Relaxed structures: WPt2

Films of WPt2 with (010) faces were cut to different thicknesses. Each has the bulk's composition, and bare surfaces. The in-plane lattice was held at the bulk's, and all atoms relaxed.

WPt2 (Immm), relaxed in r2SCAN+SOC:
{"group": "Immm", "cell": {"a": 2.771, "b": 3.955, "c": 8.289}, "sites": [["Pt", "4i", 0, 0, 0.3367], ["W", "2a", 0, 0, 0]]}

The (010) surface of WPt2 (Immm), 3.9 Å film, relaxed in r2SCAN:
6
Lattice="8.2981 0 0 0 2.7708 0 0 0 14.97" pbc="T T F"
Pt 1.885 1.385 6.114
Pt 6.413 1.385 6.114
W 0 0 7.433
W 4.149 1.385 7.537
Pt 2.264 0 8.856
Pt 6.034 0 8.856

The (010) surface of WPt2 (Immm), 3.9 Å film, relaxed in PBEsol:
6
Lattice="8.2609 0 0 0 2.7587 0 0 0 14.97" pbc="T T F"
Pt 1.898 1.379 6.131
Pt 6.363 1.379 6.131
W 0 0 7.42
W 4.13 1.379 7.55
Pt 2.232 0 8.839
Pt 6.029 0 8.839

The (010) surface of WPt2 (Immm), 3.9 Å film, relaxed in r2SCAN+SOC:
6
Lattice="8.2895 0 0 0 2.7713 0 0 0 14.97" pbc="T T F"
Pt 1.889 1.386 6.12
Pt 6.401 1.386 6.12
W 0 0 7.442
W 4.145 1.386 7.528
Pt 2.256 0 8.85
Pt 6.033 0 8.85

The (010) surface of WPt2 (Immm), 5.9 Å film, relaxed in r2SCAN:
9
Lattice="8.2981 0 0 0 2.7708 0 0 0 16.94" pbc="T T F"
Pt 1.403 1.385 6.539
Pt 6.895 1.385 6.539
W 4.149 1.385 6.591
W 0 0 8.47
Pt 2.809 0 8.47
Pt 5.489 0 8.47
W 4.149 1.385 10.349
Pt 1.403 1.385 10.401
Pt 6.895 1.385 10.401

The (010) surface of WPt2 (Immm), 5.9 Å film, relaxed in PBEsol:
9
Lattice="8.2609 0 0 0 2.7587 0 0 0 16.94" pbc="T T F"
Pt 1.395 1.379 6.555
W 4.13 1.379 6.592
Pt 6.866 1.379 6.555
W 0 0 8.47
Pt 2.796 0 8.47
Pt 5.465 0 8.47
W 4.13 1.379 10.348
Pt 1.395 1.379 10.385
Pt 6.866 1.379 10.385

The (010) surface of WPt2 (Immm), 5.9 Å film, relaxed in r2SCAN+SOC:
9
Lattice="8.2895 0 0 0 2.7713 0 0 0 16.94" pbc="T T F"
Pt 1.402 1.386 6.542
Pt 6.887 1.386 6.542
W 4.145 1.386 6.592
W 0 0 8.47
Pt 2.802 0 8.47
Pt 5.487 0 8.47
W 4.145 1.386 10.348
Pt 1.402 1.386 10.398
Pt 6.887 1.386 10.398

The (010) surface of WPt2 (Immm), 7.9 Å film, relaxed in r2SCAN:
12
Lattice="8.2981 0 0 0 2.7708 0 0 0 18.9101" pbc="T T F"
Pt 1.452 1.385 6.506
Pt 6.846 1.385 6.506
W 4.149 1.385 6.648
W 0 0 8.362
Pt 2.81 0 8.513
Pt 5.488 0 8.513
Pt 1.339 1.385 10.397
Pt 6.959 1.385 10.397
W 4.149 1.385 10.548
W 0 0 12.262
Pt 2.697 0 12.404
Pt 5.601 0 12.404

The (010) surface of WPt2 (Immm), 7.9 Å film, relaxed in PBEsol:
12
Lattice="8.2609 0 0 0 2.7587 0 0 0 18.9101" pbc="T T F"
Pt 1.439 1.379 6.527
Pt 6.822 1.379 6.527
W 4.13 1.379 6.651
W 0 0 8.376
Pt 2.795 0 8.513
Pt 5.466 0 8.513
Pt 1.336 1.379 10.397
Pt 6.925 1.379 10.397
W 4.13 1.379 10.534
W 0 0 12.259
Pt 2.691 0 12.383
Pt 5.57 0 12.383

The (010) surface of WPt2 (Immm), 7.9 Å film, relaxed in r2SCAN+SOC:
12
Lattice="8.2895 0 0 0 2.7713 0 0 0 18.9101" pbc="T T F"
Pt 1.45 1.386 6.507
Pt 6.84 1.386 6.507
W 4.145 1.386 6.644
W 0 0 8.364
Pt 2.805 0 8.511
Pt 5.485 0 8.511
Pt 1.34 1.386 10.399
Pt 6.949 1.386 10.399
W 4.145 1.386 10.546
W 0 0 12.266
Pt 2.695 0 12.403
Pt 5.595 0 12.403

The (010) surface of WPt2 (Immm), 9.9 Å film, relaxed in r2SCAN:
15
Lattice="8.2981 0 0 0 2.7708 0 0 0 20.8801" pbc="T T F"
Pt 1.446 1.385 6.5
Pt 6.852 1.385 6.5
W 4.149 1.385 6.631
W 0 0 8.389
Pt 2.794 0 8.496
Pt 5.504 0 8.496
Pt 1.334 1.385 10.44
W 4.149 1.385 10.44
Pt 6.964 1.385 10.44
Pt 2.794 0 12.384
Pt 5.504 0 12.384
W 0 0 12.491
W 4.149 1.385 14.25
Pt 1.446 1.385 14.38
Pt 6.852 1.385 14.38

The (010) surface of WPt2 (Immm), 9.9 Å film, relaxed in PBEsol:
15
Lattice="8.2609 0 0 0 2.7587 0 0 0 20.8801" pbc="T T F"
Pt 1.432 1.379 6.524
Pt 6.828 1.379 6.524
W 4.13 1.379 6.639
W 0 0 8.404
Pt 2.781 0 8.501
Pt 5.48 0 8.501
Pt 1.331 1.379 10.44
W 4.13 1.379 10.44
Pt 6.93 1.379 10.44
Pt 2.781 0 12.379
Pt 5.48 0 12.379
W 0 0 12.476
W 4.13 1.379 14.242
Pt 1.432 1.379 14.356
Pt 6.828 1.379 14.356

The (010) surface of WPt2 (Immm), 9.9 Å film, relaxed in r2SCAN+SOC:
15
Lattice="8.2895 0 0 0 2.7713 0 0 0 20.8801" pbc="T T F"
Pt 1.442 1.386 6.502
Pt 6.847 1.386 6.502
W 4.145 1.386 6.63
W 0 0 8.389
Pt 2.789 0 8.494
Pt 5.5 0 8.494
Pt 1.334 1.386 10.44
W 4.145 1.386 10.44
Pt 6.955 1.386 10.44
Pt 2.789 0 12.386
Pt 5.5 0 12.386
W 0 0 12.491
W 4.145 1.386 14.25
Pt 1.442 1.386 14.378
Pt 6.847 1.386 14.378
